Trigonal Mg2Fe3Ge from first principles

The starting structure is a calculated one from the Alexandria database (agm002286550).

The geometry is from PBEsol (VASP, 500 eV cutoff) under symmetry constraints. Single-point runs followed with MS0 (VASP). Values from the machine-learned potential PET-OMat-S follow a separate relaxation.

Computing times, on virtual CPUs of a shared Intel Xeon server
Method | k-points | One run
PBEsol (VASP) | 9×9×9 | not given
MS0 (VASP) | 9×9×9 | not given
r2SCAN (GPAW) | 9×9×9 | 7 min on 8 CPUs
PET-OMat-S | n/a | under 1 s on 1 CPU
PBEsol+DMFT (w2dynamics) | 12×12×12 | not given
One run is the wall time to compute the 6-atom cell from scratch, at fixed geometry with those k-points, plus any analysis of its bands, orbitals and charges, which differs between methods. DMFT's k-points and times are for primitive cells, which can have fewer atoms, and one run covers its bands and all the iterations of its loop.

The anisotropy is the energy with the spins across an axis, as a mean over such directions, less that with them along it. Here that axis is the crystal's main axis of symmetry. It is the spin-orbit part alone, with no dipolar or shape energy, for a perfectly ordered crystal at 0 K, from the magnetic force theorem on a finer k-mesh than the one listed (in the first method, 16×16×16). In tests on 17 metals, PBEsol gave the measured sign for 16, but came within a factor of two for only 10. MS0 is the first meta-GGA “made simple”. Bulk Mg2Fe3Ge was computed with parallel spins. At its relaxed geometry under PBEsol, one antiparallel start ends within 15 meV per magnetic atom, so the true order is left open.

The crystal is trigonal (R-3m). Its primitive cell in extended XYZ format, in Å:
6
Lattice="2.4681 1.4249 3.9363 -2.4681 1.4249 3.9363 0 -2.8499 3.9363" pbc="T T T"
Mg 0 0 4.453
Mg 0 0 7.356
Fe 0 -1.425 1.968
Fe 1.234 0.712 1.968
Fe -1.234 0.712 1.968
Ge 0 0 0

Property | Method and value
Formation energy (eV/atom) | PBEsol gives −0.082, PET-OMat-S gives −0.059
Spin moment per atom (μB) | PBEsol gives 0.94, MS0 gives 1.00
Volume per atom (Å³) | PBEsol gives 13.84, PET-OMat-S gives 14.52
Magnetocrystalline anisotropy (positive for an easy axis), in meV/atom | PBEsol gives −0.143

It has no band gap in PBEsol, and the states at the Fermi level are mainly Fe d. Dynamical mean-field theory (PBEsol+DMFT in w2dynamics; U = 6.6 eV and J = 0.82 eV on Fe d) describes the paramagnet at 600 K. Such results depend on U and J. The paramagnet is a metal whose quasiparticles are damped, so its mass enhancement is rough. It has a mass enhancement of 3.6 and unscreened d moments of up to 1.4 μB.

At 0 K, PET-OMat-S finds no imaginary vibration in a supercell of 48 atoms.